Relaxed structures: Cd3ZnSe4

In Cd3ZnSe4, every Zn atom was replaced by Be, Mg or Hg. Each began in the structure of Cd3ZnSe4, and the atoms and the lattice relaxed within its symmetry.

Cd3ZnSe4 (R3m), relaxed in HSE06 (our DFT code):
{"group": "R3m", "cell": {"a": 4.26, "c": 41.988}, "sites": [["Cd", "3a", 0, 0, 0.5029], ["Cd", "3a", 0, 0, 0.7503], ["Cd", "3a", 0, 0, 0.9978], ["Se", "3a", 0, 0, 0.0609], ["Se", "3a", 0, 0, 0.3086], ["Se", "3a", 0, 0, 0.5662], ["Se", "3a", 0, 0, 0.8134], ["Zn", "3a", 0, 0, 0.2499]]}

Cd3ZnSe4 (R3m), relaxed in PBEsol (our DFT code):
{"group": "R3m", "cell": {"a": 4.214, "c": 41.571}, "sites": [["Cd", "3a", 0, 0, 0.0023], ["Cd", "3a", 0, 0, 0.2496], ["Cd", "3a", 0, 0, 0.4968], ["Se", "3a", 0, 0, 0.1866], ["Se", "3a", 0, 0, 0.4335], ["Se", "3a", 0, 0, 0.6917], ["Se", "3a", 0, 0, 0.9392], ["Zn", "3a", 0, 0, 0.7503]]}

Cd3ZnSe4 (R3m), relaxed in BEEF-vdW (VASP):
{"group": "R3m", "cell": {"a": 4.331, "c": 42.706}, "sites": [["Cd", "3a", 0, 0, 0.0023], ["Cd", "3a", 0, 0, 0.2496], ["Cd", "3a", 0, 0, 0.4969], ["Se", "3a", 0, 0, 0.1865], ["Se", "3a", 0, 0, 0.4336], ["Se", "3a", 0, 0, 0.6917], ["Se", "3a", 0, 0, 0.9392], ["Zn", "3a", 0, 0, 0.7502]]}

Cd3ZnSe4 (R3m), relaxed in LDA (SIESTA):
{"group": "R3m", "cell": {"a": 4.155, "c": 40.989}, "sites": [["Cd", "3a", 0, 0, 0.0022], ["Cd", "3a", 0, 0, 0.2495], ["Cd", "3a", 0, 0, 0.4967], ["Se", "3a", 0, 0, 0.1864], ["Se", "3a", 0, 0, 0.4333], ["Se", "3a", 0, 0, 0.6919], ["Se", "3a", 0, 0, 0.9392], ["Zn", "3a", 0, 0, 0.7508]]}

Cd3BeSe4 (R3m), relaxed in HSE06 (our DFT code):
{"group": "R3m", "cell": {"a": 4.16, "c": 41.502}, "sites": [["Be", "3a", 0, 0, 0.7488], ["Cd", "3a", 0, 0, 0.0045], ["Cd", "3a", 0, 0, 0.2493], ["Cd", "3a", 0, 0, 0.4939], ["Se", "3a", 0, 0, 0.186], ["Se", "3a", 0, 0, 0.4302], ["Se", "3a", 0, 0, 0.696], ["Se", "3a", 0, 0, 0.9413]]}

Cd3BeSe4 (R3m), relaxed in PBEsol (our DFT code):
{"group": "R3m", "cell": {"a": 4.12, "c": 41.163}, "sites": [["Be", "3a", 0, 0, 0.2507], ["Cd", "3a", 0, 0, 0.5063], ["Cd", "3a", 0, 0, 0.7509], ["Cd", "3a", 0, 0, 0.9956], ["Se", "3a", 0, 0, 0.0588], ["Se", "3a", 0, 0, 0.3039], ["Se", "3a", 0, 0, 0.5698], ["Se", "3a", 0, 0, 0.814]]}

Cd3BeSe4 (R3m), relaxed in r2SCAN (our DFT code):
{"group": "R3m", "cell": {"a": 4.154, "c": 41.536}, "sites": [["Be", "3a", 0, 0, 0.7488], ["Cd", "3a", 0, 0, 0.0043], ["Cd", "3a", 0, 0, 0.2492], ["Cd", "3a", 0, 0, 0.4938], ["Se", "3a", 0, 0, 0.1861], ["Se", "3a", 0, 0, 0.4304], ["Se", "3a", 0, 0, 0.696], ["Se", "3a", 0, 0, 0.9413]]}

Cd3BeSe4 (R3m), relaxed in BEEF-vdW (VASP):
{"group": "R3m", "cell": {"a": 4.221, "c": 42.208}, "sites": [["Be", "3a", 0, 0, 0.7487], ["Cd", "3a", 0, 0, 0.0046], ["Cd", "3a", 0, 0, 0.2492], ["Cd", "3a", 0, 0, 0.4936], ["Se", "3a", 0, 0, 0.186], ["Se", "3a", 0, 0, 0.4299], ["Se", "3a", 0, 0, 0.6965], ["Se", "3a", 0, 0, 0.9415]]}

Cd3MgSe4 (R3m), relaxed in BEEF-vdW (VASP):
{"group": "R3m", "cell": {"a": 4.379, "c": 42.882}, "sites": [["Cd", "3a", 0, 0, 0.0013], ["Cd", "3a", 0, 0, 0.2499], ["Cd", "3a", 0, 0, 0.4982], ["Mg", "3a", 0, 0, 0.7507], ["Se", "3a", 0, 0, 0.1868], ["Se", "3a", 0, 0, 0.435], ["Se", "3a", 0, 0, 0.69], ["Se", "3a", 0, 0, 0.9383]]}

Cd3HgSe4 (R3m), relaxed in BEEF-vdW (VASP):
{"group": "R3m", "cell": {"a": 4.44, "c": 43.445}, "sites": [["Cd", "3a", 0, 0, 0.2501], ["Cd", "3a", 0, 0, 0.5006], ["Cd", "3a", 0, 0, 0.9997], ["Hg", "3a", 0, 0, 0.7497], ["Se", "3a", 0, 0, 0.1877], ["Se", "3a", 0, 0, 0.4383], ["Se", "3a", 0, 0, 0.6867], ["Se", "3a", 0, 0, 0.9372]]}

Cd3HgSe4 (R3m), relaxed in LDA (SIESTA):
{"group": "R3m", "cell": {"a": 4.258, "c": 41.389}, "sites": [["Cd", "3a", 0, 0, 0.0002], ["Cd", "3a", 0, 0, 0.4995], ["Cd", "3a", 0, 0, 0.7498], ["Hg", "3a", 0, 0, 0.2496], ["Se", "3a", 0, 0, 0.0629], ["Se", "3a", 0, 0, 0.313], ["Se", "3a", 0, 0, 0.5623], ["Se", "3a", 0, 0, 0.8126]]}
